Relaxed structures: TiB2

In TiB2, a fraction x of the Ti atoms was replaced by Al. Every composition used one cell of 9 atoms with 3 of these sites, and the atoms and the lattice relaxed.

Ti2AlB6 (R-3m), relaxed in LDA (GPAW):
{"group": "R-3m", "cell": {"a": 5.15, "c": 9.607}, "sites": [["Al", "3a", 0, 0, 0], ["B", "18g", 0, 0.3335, 0.5], ["Ti", "6c", 0, 0, 0.3366]]}

Ti2AlB6 (R-3m), relaxed in r2SCAN (VASP):
{"group": "R-3m", "cell": {"a": 5.202, "c": 9.782}, "sites": [["Al", "3a", 0, 0, 0], ["B", "18g", 0, 0.3337, 0.5], ["Ti", "6c", 0, 0, 0.3365]]}

TiAl2B6 (R-3m), relaxed in LDA (GPAW):
{"group": "R-3m", "cell": {"a": 5.124, "c": 9.76}, "sites": [["Al", "6c", 0, 0, 0.1671], ["B", "18f", 0, 0.3335, 0], ["Ti", "3b", 0, 0, 0.5]]}

TiAl2B6 (R-3m), relaxed in r2SCAN (VASP):
{"group": "R-3m", "cell": {"a": 5.169, "c": 9.897}, "sites": [["Al", "6c", 0, 0, 0.1669], ["B", "18f", 0, 0.3333, 0], ["Ti", "3b", 0, 0, 0.5]]}
